Relaxed structures: RuAgO3

One point defect at a time was put into RuAgO3: O vacancy (4-fold site); Ru vacancy; H interstitial. The perfect cell has 30 atoms. Its lattice was held, and the atoms relaxed.

RuAgO3 (Pmmm), relaxed in PBEsol:
{"group": "Pmmm", "cell": {"a": 3.061, "b": 3.623, "c": 5.311}, "sites": [["Ag", "1a", 0, 0, 0], ["O", "1d", 0.5, 0, 0.5], ["O", "2r", 0, 0.5, 0.2525], ["Ru", "1h", 0.5, 0.5, 0.5]]}

A neutral O vacancy (4-fold site) in RuAgO3 (Pmmm), 30-atom cell, relaxed in r2SCAN:
29
Lattice="3.0741 3.6357 -5.3464 3.0741 -3.6357 -5.3464 -6.1482 3.6357 -5.3464" pbc="T T T"
O -1.416 3.664 -13.452
O 2.985 1.818 -12.115
O -0.009 1.818 -11.98
Ag 3.061 0.005 -10.673
Ag -3.046 0.131 -10.66
Ag -3.046 3.505 -10.66
Ag -0.018 -0.013 -10.636
Ag -0.018 3.648 -10.636
O -3.081 5.454 -9.511
O 0.008 1.818 -9.298
O 3.06 1.818 -9.341
O -1.654 0.028 -8.077
O -4.49 3.607 -8.105
O -1.654 3.607 -8.077
Ru -4.476 5.454 -8.073
Ru 1.514 -1.818 -7.998
O 1.539 -0.001 -7.979
Ru -4.594 1.818 -8.014
Ru -1.541 1.818 -7.979
Ru 1.562 1.818 -8
O 1.539 3.637 -7.979
Ru -1.664 5.453 -8.044
O 3.137 1.818 -6.798
O 3.145 -1.818 -6.7
O -3.088 1.818 -6.666
O -0.038 1.818 -6.694
Ag -0.013 -0.005 -5.327
O -3.124 1.818 -3.903
O 0.053 1.818 -3.909

A neutral O vacancy (4-fold site) in RuAgO3 (Pmmm), 30-atom cell, relaxed in PBEsol:
29
Lattice="3.0605 3.6234 -5.3113 3.0605 -3.6234 -5.3113 -6.121 3.6234 -5.3113" pbc="T T T"
O -1.409 3.642 -13.364
O 2.975 1.812 -12.034
O -0.014 1.812 -11.872
Ag -0.031 -0.009 -10.554
Ag 3.056 0.003 -10.612
Ag -3.032 0.147 -10.574
Ag -3.032 3.476 -10.574
Ag -0.031 3.632 -10.554
O -3.064 5.435 -9.45
O 3.051 1.812 -9.309
O 0.002 1.812 -9.237
O -4.469 3.605 -8.053
Ru 1.511 -1.812 -7.954
O -1.652 0.022 -8.007
Ru -4.542 1.812 -7.986
O -1.652 3.602 -8.007
Ru -4.455 5.435 -8.013
Ru -1.662 5.435 -7.978
O 1.537 -0.005 -7.938
Ru -1.576 1.812 -7.932
Ru 1.558 1.812 -7.947
O 1.537 3.628 -7.938
O 3.12 1.812 -6.758
O 3.135 -1.812 -6.665
O -3.087 1.812 -6.619
O -0.012 1.812 -6.642
Ag -0.004 -0.003 -5.301
O -3.119 1.812 -3.887
O 0.058 1.812 -3.901

A neutral Ru vacancy in RuAgO3 (Pmmm), 30-atom cell, relaxed in r2SCAN:
29
Lattice="3.0741 3.6357 -5.3464 3.0741 -3.6357 -5.3464 -6.1482 3.6357 -5.3464" pbc="T T T"
Ru 1.533 1.823 -13.362
O -1.537 3.601 -13.339
O 0.023 1.823 -12.072
O 2.981 1.823 -12.03
Ag 6.12 -0.001 -10.666
Ag 0.019 0.014 -10.649
Ag 3.027 0.03 -10.63
Ag 0.019 3.632 -10.649
O 0.575 1.823 -9.482
O -3.407 1.823 -9.396
O -3.192 5.459 -9.406
O 3.098 1.823 -9.191
O -1.537 -0.144 -8.43
O -1.537 3.789 -8.43
Ru 1.542 -1.813 -7.971
Ru 4.595 -1.813 -8.013
Ru -4.545 1.823 -8.023
O -4.611 3.681 -7.992
O 1.503 -0.036 -7.88
Ru 1.424 1.823 -7.882
O 1.503 3.682 -7.88
O 2.996 1.823 -6.723
O 3.11 -1.813 -6.61
O 0.211 1.823 -6.556
O -3.65 1.823 -6.446
Ag -0.047 -0.02 -5.283
Ag 3.046 0.012 -5.319
O -2.925 1.823 -4
O -0.045 1.823 -3.924

A neutral Ru vacancy in RuAgO3 (Pmmm), 30-atom cell, relaxed in PBEsol:
29
Lattice="3.0605 3.6234 -5.3113 3.0605 -3.6234 -5.3113 -6.121 3.6234 -5.3113" pbc="T T T"
Ru 1.523 1.817 -13.273
O -1.539 3.598 -13.24
O 0.013 1.817 -11.988
O 2.98 1.817 -11.953
Ag 0.02 0.014 -10.577
Ag 3.023 0.028 -10.569
Ag 6.084 0 -10.586
Ag 0.02 3.62 -10.577
O 0.542 1.817 -9.435
O -3.397 1.817 -9.344
O -3.18 5.44 -9.337
O 3.074 1.817 -9.155
O -1.536 -0.136 -8.39
O -1.536 3.769 -8.39
Ru 4.564 -1.807 -7.958
Ru -4.528 1.817 -7.953
Ru 1.542 -1.807 -7.916
O -4.6 3.659 -7.928
O 1.505 -0.025 -7.835
Ru 1.425 1.817 -7.846
O 1.505 3.659 -7.835
O 2.997 1.817 -6.658
O 3.089 -1.807 -6.552
O 0.216 1.817 -6.499
O -3.589 1.817 -6.393
Ag -0.038 -0.018 -5.258
Ag 3.023 0.01 -5.274
O -2.916 1.817 -3.965
O -0.042 1.817 -3.918

A neutral H interstitial in RuAgO3 (Pmmm), 30-atom cell, relaxed in r2SCAN:
31
Lattice="3.0741 3.6357 -5.3464 3.0741 -3.6357 -5.3464 -6.1482 3.6357 -5.3464" pbc="T T T"
O -0.037 1.911 -12.103
O 3.044 1.877 -12.089
Ag -0.028 3.625 -10.738
Ag 3.084 0.176 -10.542
O -3.128 1.93 -9.393
O -0.024 1.905 -9.389
O -3.101 5.341 -9.368
O 3.052 1.994 -9.27
O -1.595 -0.032 -8.248
O 1.519 -0.005 -8.22
O 4.584 0.023 -8.215
Ru -1.615 1.791 -8.132
Ru 1.527 1.824 -8.068
Ru -1.569 5.429 -8.056
O -1.557 3.602 -7.899
O 1.482 3.636 -7.873
O -4.635 3.664 -7.889
O -0.069 1.512 -6.794
O 3.046 -1.708 -6.75
O -3.088 1.711 -6.747
O 3.047 1.73 -6.731
H -0.119 2.149 -6.05
Ag 3.041 0.008 -5.395
Ag -3.086 3.624 -5.383
Ag 3.04 3.638 -5.389
Ag -0.037 -0.086 -5.33
O -0.036 1.758 -4.062
O -3.106 1.707 -4.017
Ru 1.522 -1.784 -2.669
Ru -1.574 1.816 -2.706
Ru 1.511 1.835 -2.716

A neutral H interstitial in RuAgO3 (Pmmm), 30-atom cell, relaxed in PBEsol:
31
Lattice="3.0605 3.6234 -5.3113 3.0605 -3.6234 -5.3113 -6.121 3.6234 -5.3113" pbc="T T T"
O 3.015 1.827 -11.991
O -0.041 1.861 -11.97
Ag -0.034 3.597 -10.627
Ag 3.059 0.179 -10.443
O -3.121 1.884 -9.419
O -3.079 5.361 -9.354
O -0.064 1.85 -9.293
O 3.088 1.986 -9.182
O -1.64 -0.05 -8.137
O 1.519 -0.014 -8.113
O 4.615 0.011 -8.102
Ru -1.67 1.773 -8.087
Ru -4.534 1.838 -7.963
Ru 1.524 1.809 -8.014
Ru -1.579 5.402 -7.99
O -1.598 3.591 -7.904
O 1.468 3.618 -7.87
O -4.556 3.657 -7.895
O -0.107 1.52 -6.783
O 3.051 -1.742 -6.719
O 3.073 1.76 -6.724
O -3.065 1.738 -6.617
H -0.148 2.236 -6.08
Ag 3.036 0.019 -5.394
Ag 3.029 3.612 -5.382
Ag -0.033 -0.065 -5.295
Ag -3.078 3.615 -5.318
O -3.109 1.731 -3.975
O -0.023 1.803 -4.03
Ru -1.569 1.801 -2.682
Ru 1.524 1.826 -2.7
